Relaxed structures: Mo2SeS3

In a sheet of Mo2SeS3, a fraction x of the Se atoms was replaced by Te. Every composition used one cell of 12 atoms with 2 of these sites, and the atoms and the in-plane lattice relaxed.

A sheet of Mo4TeSeS6, relaxed in PBE (GPAW):
12
Lattice="6.4694 -0.0014 0 -3.2355 5.6022 0 0 0 16.5013" pbc="T T F"
Se -1.623 4.671 6.505
S 0.001 1.862 6.676
S 3.233 1.868 6.738
S 1.622 4.669 6.676
Mo 6.456 0.006 8.23
Mo -1.592 2.8 8.23
Mo 1.591 2.815 8.232
Mo 0.013 5.58 8.23
S -1.621 4.67 9.747
S 0.001 1.865 9.781
S 1.619 4.668 9.781
Te 3.233 1.867 10.182

A sheet of Mo2TeS3, relaxed in PBE (GPAW):
12
Lattice="6.5113 -0.0022 0 -3.2572 5.6381 0 0 0 16.542" pbc="T T F"
Te -1.634 4.701 6.321
S 0.002 1.874 6.722
S 1.632 4.697 6.722
S 3.252 1.88 6.789
Mo 6.484 0.013 8.27
Mo -1.601 2.803 8.271
Mo 1.6 2.834 8.272
Mo 0.026 5.621 8.271
S 0.005 1.879 9.82
S -1.633 4.7 9.753
S 1.63 4.692 9.82
Te 3.25 1.881 10.221
